Relaxed structures: YNbSe4

Hydrostatic pressure was applied to YNbSe4. The atoms and the lattice relaxed at each pressure.

YNbSe4 (I41/a), at 2 GPa, relaxed in HSE06 (VASP):
{"group": "I4_1/a", "origin": 2, "cell": {"a": 6.503, "c": 14.401}, "sites": [["Nb", "4a", 0, 0.25, 0.125], ["Se", "16f", 0.1609, 0.0236, 0.7901], ["Y", "4b", 0, 0.25, 0.625]]}

YNbSe4 (I41/a), at 2 GPa, relaxed in PBEsol (GPAW):
{"group": "I4_1/a", "origin": 2, "cell": {"a": 6.463, "c": 14.079}, "sites": [["Nb", "4a", 0, 0.25, 0.125], ["Se", "16f", 0.1703, 0.0194, 0.7862], ["Y", "4b", 0, 0.25, 0.625]]}

YNbSe4 (I41/a), at 2 GPa, relaxed in r2SCAN (VASP):
{"group": "I4_1/a", "origin": 2, "cell": {"a": 6.538, "c": 14.398}, "sites": [["Nb", "4a", 0, 0.25, 0.125], ["Se", "16f", 0.163, 0.0227, 0.7898], ["Y", "4b", 0, 0.25, 0.625]]}

YNbSe4 (I41/a), at 4 GPa, relaxed in HSE06 (VASP):
{"group": "I4_1/a", "origin": 2, "cell": {"a": 6.454, "c": 14.213}, "sites": [["Nb", "4a", 0, 0.25, 0.125], ["Se", "16f", 0.164, 0.0226, 0.7887], ["Y", "4b", 0, 0.25, 0.625]]}

YNbSe4 (I41/a), at 4 GPa, relaxed in PBEsol (GPAW):
{"group": "I4_1/a", "origin": 2, "cell": {"a": 6.421, "c": 13.801}, "sites": [["Nb", "4a", 0, 0.25, 0.125], ["Se", "16f", 0.1793, 0.0137, 0.783], ["Y", "4b", 0, 0.25, 0.625]]}

YNbSe4 (I41/a), at 4 GPa, relaxed in r2SCAN (VASP):
{"group": "I4_1/a", "origin": 2, "cell": {"a": 6.489, "c": 14.209}, "sites": [["Nb", "4a", 0, 0.25, 0.125], ["Se", "16f", 0.1661, 0.0217, 0.7885], ["Y", "4b", 0, 0.25, 0.625]]}

YNbSe4 (I41/a), at 6 GPa, relaxed in HSE06 (VASP):
{"group": "I4_1/a", "origin": 2, "cell": {"a": 6.411, "c": 14.039}, "sites": [["Nb", "4a", 0, 0.25, 0.125], ["Se", "16f", 0.1677, 0.021, 0.7872], ["Y", "4b", 0, 0.25, 0.625]]}

YNbSe4 (I41/a), at 6 GPa, relaxed in PBEsol (GPAW):
{"group": "I4_1/a", "origin": 2, "cell": {"a": 6.395, "c": 13.361}, "sites": [["Nb", "4a", 0, 0.25, 0.125], ["Se", "16f", 0.197, 0.0022, 0.7768], ["Y", "4b", 0, 0.25, 0.625]]}

YNbSe4 (I41/a), at 6 GPa, relaxed in r2SCAN (VASP):
{"group": "I4_1/a", "origin": 2, "cell": {"a": 6.444, "c": 14.037}, "sites": [["Nb", "4a", 0, 0.25, 0.125], ["Se", "16f", 0.1698, 0.02, 0.787], ["Y", "4b", 0, 0.25, 0.625]]}
